Orthorhombic CaCuAg from first principles

This crystal was modelled from CaRhAg (Imma) by replacing Rh by Cu.

How was it computed?
Structure relaxed by r2SCAN in a DFT program. Relaxed separately: PBEsol.

Computing times, on virtual CPUs of a shared AMD EPYC server
Method | k-points | One run
r2SCAN | 10×10×10 | 2.1 min on 1 CPU
PBEsol | 10×10×10 | 79 s on 1 CPU
r2SCAN+rVV10 | 10×10×10 | 95 s on 1 CPU
HSE06 | 8×8×8 | 81 s on 8 CPUs
One run is the wall time to compute the 6-atom cell from scratch, at fixed geometry with those k-points, plus any analysis of its bands, orbitals and charges, which differs between methods.

The plasma energy is the unscreened one, from the bands' slopes on the Fermi surface, which was sampled on a fine grid of its own, and not on the k-mesh. It is not the plasmon's energy, which is shifted by transitions between bands. Among metals that have been measured, Drude fits to optical data mostly come within 10% of such values for simple and noble metals. They are up to about 40% lower for transition metals and their compounds, and lower still for strongly correlated ones. The mean over directions is a root mean square. The resistivity is only the part that phonons cause in a perfect, ordered crystal, by the Boltzmann equation with harmonic phonons and no thermal expansion. In tests, half of 74 compounds measured 1.1 to 2 times r2SCAN's value, or 1.2 to 2.1 times PBEsol's, in part from their defects. A quarter measured more, carbides often several times as much, and a few about a third less than was computed. The mean over directions is the inverse of the mean conductivity, and is near a polycrystal's value.

Where are the atoms?
The crystal is orthorhombic (Imma). Its primitive cell in extended XYZ format, in Å:
6
Lattice="-2.6873 2.8387 3.8474 2.6873 -2.8387 3.8474 2.6873 2.8387 -3.8474" pbc="T T T"
Ca 2.687 1.419 0.915
Ca 0 1.419 2.932
Cu 1.344 -1.419 1.924
Cu 1.344 1.419 -1.924
Ag 0 2.839 0
Ag 0 0 0

What does the calculation predict?
Method | Formation energy (eV/atom) | Volume per atom (Å³) | Resistivity from phonons at 300 K (mean over directions), in μΩ cm | Drude plasma energy (mean over directions), in eV
r2SCAN | −0.130 | 19.57 | 18.7 | 4.92
PBEsol | −0.153 | 18.97 | 17.7 | 4.79

It has no band gap in r2SCAN. It has none in HSE06 either.

What is known of its stability?
At 0 K, r2SCAN finds no imaginary vibration in a supercell of 48 atoms.